Relaxed structures: Hg2Mo2O7

In Hg2Mo2O7, one Mo atom in 8 (site 1 of 2) was replaced by V, Ta or W. All runs used one cell of 44 atoms, in which the atoms and the lattice relaxed.

Hg2Mo2O7 (P-1), relaxed in r2SCAN:
{"group": "P-1", "cell": {"a": 7.075, "b": 7.172, "c": 8.172, "alpha": 64.68, "beta": 66.88, "gamma": 67.13}, "sites": [["Hg", "2i", 0.126, 0.3249, 0.3791], ["Hg", "2i", 0.3171, 0.1731, 0.6335], ["Mo", "2i", 0.2004, 0.6219, 0.8787], ["Mo", "2i", 0.3098, 0.8728, 0.1367], ["O", "2i", 0.0344, 0.4999, 0.8365], ["O", "2i", 0.0963, 0.0954, 0.1649], ["O", "2i", 0.203, 0.7859, 0.0091], ["O", "2i", 0.2686, 0.6834, 0.3547], ["O", "2i", 0.3234, 0.7522, 0.6535], ["O", "2i", 0.3991, 0.3924, 0.9459], ["O", "2i", 0.4691, 0.0456, 0.8487]]}

Hg2Mo2O7 (P-1), relaxed in HISS:
{"group": "P-1", "cell": {"a": 7.056, "b": 7.221, "c": 8.256, "alpha": 115.72, "beta": 92.31, "gamma": 112.62}, "sites": [["Hg", "2i", 0.1359, 0.292, 0.6222], ["Hg", "2i", 0.3294, 0.1962, 0.3683], ["Mo", "2i", 0.194, 0.4969, 0.1212], ["Mo", "2i", 0.3122, 0.9972, 0.8697], ["O", "2i", 0.0125, 0.6417, 0.1594], ["O", "2i", 0.103, 0.7705, 0.8646], ["O", "2i", 0.2248, 0.226, 0.9936], ["O", "2i", 0.2581, 0.9538, 0.6522], ["O", "2i", 0.2947, 0.5742, 0.3413], ["O", "2i", 0.396, 0.679, 0.076], ["O", "2i", 0.4766, 0.1114, 0.1521]]}

V substituting for Mo (site 1 of 2) in Hg2Mo2O7 (P-1), 1 in 8, relaxed in r2SCAN:
44
Lattice="-4.2816 6.5698 -0.0157 0.5204 -4.1525 6.9747 9.8422 6.5282 0.091" pbc="T T T"
O 3.632 5.185 0.112
O 6.428 11.706 0.161
O 6.114 4.119 0.405
O -0.964 4.087 0.467
Mo 0.033 2.735 0.895
Mo -2.066 6.034 0.95
Mo 2.844 9.351 0.854
Mo 5.055 6.053 1.004
O -0.176 6.61 1.08
O 6.887 6.64 1.137
O 1.486 1.045 1.185
O 1.654 3.698 1.19
O 4.264 7.59 1.233
O 4.454 10.267 1.212
O 2.295 9 2.447
O -0.491 2.348 2.49
O -2.179 5.331 2.535
O 4.963 5.31 2.554
Hg 1.263 6.3 2.606
Hg 3.021 3.051 2.693
Hg 8.226 6.224 2.718
Hg 5.839 9.588 2.678
Hg 0.259 -0.694 4.34
Hg -2.248 2.591 4.405
Hg 3.101 5.92 4.372
Hg 4.825 2.744 4.467
O 1.102 3.62 4.502
O 8.254 3.616 4.492
O 3.794 -0.048 4.552
O 6.586 6.578 4.645
O 1.819 1.343 5.813
O 1.636 -1.308 5.852
O -0.817 2.309 5.929
O 4.469 5.254 5.868
O 4.572 7.941 5.868
O 6.248 2.338 5.961
Mo 1.034 2.886 6.059
Mo 8.087 2.91 6.066
Mo 3.271 -0.37 6.151
V 6.074 6.163 6.163
O -0.024 4.857 6.621
O 7.036 4.879 6.573
O -0.335 -2.769 6.886
O 2.457 3.772 6.908

V substituting for Mo (site 1 of 2) in Hg2Mo2O7 (P-1), 1 in 8, relaxed in PBEsol:
44
Lattice="-4.2495 6.5291 0.023 0.5054 -4.0931 6.9298 9.909 6.58 0.1507" pbc="T T T"
O 3.746 5.105 0.136
O 6.579 11.637 0.235
O -0.897 4.123 0.619
O 6.201 4.201 0.564
Mo 0.088 2.714 0.931
Mo 2.95 9.334 0.943
O 1.439 1.028 1.044
Mo -2.034 5.979 0.966
Mo 5.113 6.05 1.032
O -0.177 6.643 1.147
O 4.267 7.578 1.126
O 1.737 3.658 1.209
O 6.911 6.722 1.211
O 4.594 10.217 1.268
O -0.383 2.285 2.54
O -2.218 5.375 2.593
O 4.951 5.41 2.629
O 2.456 8.947 2.553
Hg 3.097 3.136 2.725
Hg 1.237 6.322 2.671
Hg 8.228 6.322 2.801
Hg 5.97 9.665 2.755
Hg 0.208 -0.695 4.322
Hg -2.158 2.591 4.376
Hg 4.933 2.778 4.448
Hg 3.093 5.918 4.401
O 3.717 0.082 4.504
O 1.197 3.595 4.482
O 8.378 3.636 4.492
O 6.571 6.711 4.651
O 1.583 -1.195 5.842
O -0.756 2.297 5.906
O 6.335 2.367 5.942
O 4.467 5.367 5.895
O 1.901 1.428 5.969
Mo 3.249 -0.283 6.119
Mo 1.06 2.963 6.087
Mo 8.142 3.017 6.102
O 4.717 8.02 6.068
V 6.102 6.25 6.173
O -0.03 4.842 6.514
O 7.051 4.916 6.477
O -0.417 -2.624 6.872
O 2.429 3.921 6.939

Ta substituting for Mo (site 1 of 2) in Hg2Mo2O7 (P-1), 1 in 8, relaxed in r2SCAN:
44
Lattice="-4.2586 6.5666 0.0464 0.5035 -4.0917 6.9728 9.9409 6.6224 0.1755" pbc="T T T"
O -3.355 5.197 0.217
O 3.718 5.181 0.173
O -0.935 4.115 0.535
O 6.2 4.172 0.46
Mo 0.034 2.739 0.942
Mo 2.909 9.355 0.931
Mo -1.992 6.064 1.098
Mo 5.146 6.081 1.063
O -0.144 6.645 1.179
O 6.958 6.709 1.219
O 4.317 7.608 1.228
O 4.592 10.257 1.241
O 1.49 1.048 1.275
O 1.667 3.68 1.26
O -0.536 2.335 2.53
O 5.047 5.38 2.624
O 2.45 9.069 2.554
O -2.1 5.33 2.665
Hg 1.3 6.333 2.671
Hg 3.067 3.063 2.751
Hg 8.292 6.338 2.832
Hg 5.928 9.715 2.809
Hg 0.252 -0.68 4.361
Hg 3.088 5.986 4.43
Hg -2.224 2.666 4.465
Hg 4.888 2.773 4.506
O 8.408 3.663 4.519
O 3.76 0.037 4.612
O 1.108 3.692 4.564
O 6.758 7.008 4.614
O 1.623 -1.202 5.909
O 1.842 1.463 5.94
O 4.472 5.392 5.896
O -0.813 2.419 6.027
O 6.352 2.439 5.992
Mo 1.025 2.995 6.13
Mo 8.146 3.107 6.141
O 4.712 8.11 6.118
Mo 3.274 -0.274 6.219
Ta 6.115 6.407 6.263
O 7.202 4.952 6.52
O -0.006 4.929 6.725
O -0.342 -2.678 6.893
O 2.452 3.9 7.007

Ta substituting for Mo (site 1 of 2) in Hg2Mo2O7 (P-1), 1 in 8, relaxed in PBEsol:
44
Lattice="-4.2387 6.5448 0.0938 0.4903 -4.0344 6.9227 9.9957 6.667 0.232" pbc="T T T"
O 3.816 5.1 0.223
O -3.291 5.095 0.253
O 6.275 4.24 0.624
O -0.885 4.149 0.704
Mo 0.074 2.718 0.972
Mo 2.99 9.347 1.025
O 1.449 1.035 1.123
Mo -1.968 6.036 1.119
Mo 5.192 6.086 1.09
O 4.315 7.602 1.12
O -0.147 6.688 1.247
O 1.732 3.643 1.283
O 6.982 6.777 1.269
O 4.69 10.224 1.329
O -0.451 2.241 2.565
O -2.131 5.41 2.737
O 5.041 5.502 2.701
Hg 1.267 6.349 2.741
O 2.577 8.985 2.653
Hg 3.133 3.152 2.776
Hg 8.282 6.412 2.898
Hg 6.028 9.814 2.909
Hg 0.219 -0.687 4.321
Hg -2.148 2.679 4.445
Hg 4.985 2.818 4.48
O 1.178 3.664 4.541
O 8.465 3.728 4.514
Hg 3.08 5.995 4.464
O 3.694 0.184 4.576
O 6.781 7.1 4.638
O 1.569 -1.072 5.899
O 4.463 5.523 5.943
O -0.762 2.406 6.008
O 6.419 2.467 5.969
O 1.922 1.555 6.091
Mo 3.254 -0.186 6.192
Mo 1.047 3.072 6.153
Mo 8.179 3.219 6.154
O 4.823 8.218 6.238
Ta 6.139 6.5 6.288
O 7.196 4.998 6.472
O -0.031 4.93 6.623
O -0.408 -2.539 6.846
O 2.415 4.058 7.02

Ta substituting for Mo (site 1 of 2) in Hg2Mo2O7 (P-1), 1 in 8, relaxed in HSE06:
44
Lattice="-4.289 6.7162 0.1782 0.485 -4.0597 7.0342 9.9116 6.7112 0.2352" pbc="T T T"
O 3.791 5.118 0.219
O -3.26 5.161 0.284
O 6.256 4.25 0.685
O -0.861 4.226 0.818
Mo 0.047 2.791 1.029
O 1.397 0.965 1.073
Mo 5.093 6.18 1.094
O 4.214 7.656 1.097
Mo 2.89 9.534 1.079
Mo -2.041 6.187 1.19
O 1.748 3.593 1.317
O -0.235 6.84 1.321
O 6.881 6.851 1.301
O 4.64 10.311 1.366
O -0.437 2.289 2.597
O 4.93 5.613 2.689
O 2.564 9.133 2.695
Hg 3.142 3.179 2.837
O -2.231 5.573 2.782
Hg 1.164 6.508 2.836
Hg 8.101 6.512 3.003
Hg 5.882 9.98 3.037
Hg 0.149 -0.632 4.437
Hg -2.225 2.75 4.623
Hg 4.97 2.867 4.587
Hg 2.96 6.173 4.596
O 3.587 0.249 4.707
O 1.159 3.745 4.734
O 8.421 3.753 4.692
O 6.665 7.258 4.799
O 1.49 -0.961 6.032
O 6.373 2.504 6.105
O 4.322 5.744 6.103
O -0.807 2.53 6.171
Mo 3.206 -0.177 6.301
O 1.87 1.695 6.301
Mo 0.99 3.173 6.324
Mo 8.136 3.24 6.31
O 7.057 5.085 6.545
Ta 6.059 6.589 6.455
O 4.733 8.46 6.489
O -0.154 5.115 6.729
O -0.47 -2.471 7.012
O 2.288 4.236 7.211

W substituting for Mo (site 1 of 2) in Hg2Mo2O7 (P-1), 1 in 8, relaxed in r2SCAN:
44
Lattice="-4.2626 6.5872 0.0363 0.4307 -4.1663 7.0975 9.9051 6.6185 0.0005" pbc="T T T"
O -3.375 5.177 0.103
O 3.696 5.206 0.056
O -0.925 4.149 0.429
O 6.152 4.155 0.384
Mo 0.055 2.786 0.885
Mo 2.865 9.378 0.882
Mo -1.974 6.079 1.006
Mo 5.1 6.089 0.98
O 1.479 1.031 1.142
O -0.146 6.67 1.105
O 6.923 6.685 1.11
O 1.708 3.696 1.177
O 4.292 7.627 1.169
O 4.537 10.289 1.154
O -0.443 2.468 2.49
O 4.957 5.361 2.523
O 2.382 9.089 2.495
O -2.107 5.379 2.563
Hg 1.271 6.349 2.627
Hg 3.057 3.069 2.701
Hg 8.32 6.364 2.654
Hg 5.879 9.681 2.699
Hg 0.192 -0.645 4.428
Hg 3.022 5.958 4.422
Hg -2.279 2.681 4.508
Hg 4.812 2.687 4.5
O 3.704 -0.041 4.63
O 8.211 3.62 4.577
O 1.105 3.667 4.6
O 6.501 6.614 4.636
O 4.366 5.34 5.946
O 1.55 -1.256 5.951
O 1.77 1.41 5.963
O -0.864 2.363 6.039
O 6.228 2.368 6.028
Mo 0.962 2.948 6.148
O 4.601 8.001 6.056
Mo 3.204 -0.347 6.237
Mo 8.053 2.971 6.151
W 6.006 6.278 6.263
O -0.074 4.882 6.741
O 7.011 4.89 6.675
O -0.448 -2.752 7.052
O 2.372 3.833 7.07

W substituting for Mo (site 1 of 2) in Hg2Mo2O7 (P-1), 1 in 8, relaxed in PBEsol:
44
Lattice="-4.2382 6.5378 0.0541 0.4161 -4.1235 7.0436 9.9821 6.6551 0.0367" pbc="T T T"
O -3.303 5.072 0.104
O 3.799 5.135 0.066
O -0.866 4.169 0.536
O 6.236 4.218 0.506
Mo 0.104 2.758 0.905
Mo 2.962 9.342 0.936
O 1.455 1.03 1.014
Mo -1.942 6.029 1.005
Mo 5.159 6.08 0.988
O -0.14 6.682 1.149
O 4.314 7.617 1.068
O 1.779 3.656 1.182
O 6.954 6.741 1.157
O 4.656 10.241 1.193
O -0.346 2.409 2.523
O -2.136 5.414 2.596
O 4.957 5.44 2.57
O 2.523 9.022 2.562
Hg 3.133 3.122 2.7
Hg 1.261 6.345 2.664
Hg 8.334 6.41 2.698
Hg 6.005 9.727 2.729
Hg 0.152 -0.659 4.4
Hg 3.035 5.935 4.424
Hg -2.206 2.67 4.463
Hg 4.91 2.716 4.466
O 8.324 3.628 4.547
O 3.642 0.054 4.566
O 1.193 3.616 4.556
O 6.499 6.702 4.599
O 1.516 -1.182 5.915
O 4.383 5.407 5.945
O -0.81 2.335 5.987
O 6.309 2.386 5.987
O 1.837 1.449 6.062
Mo 0.99 2.984 6.14
Mo 8.105 3.055 6.149
Mo 3.192 -0.284 6.186
W 6.044 6.337 6.24
O 4.713 8.041 6.169
O -0.077 4.845 6.623
O 7.038 4.902 6.573
O -0.509 -2.653 7.011
O 2.356 3.929 7.06
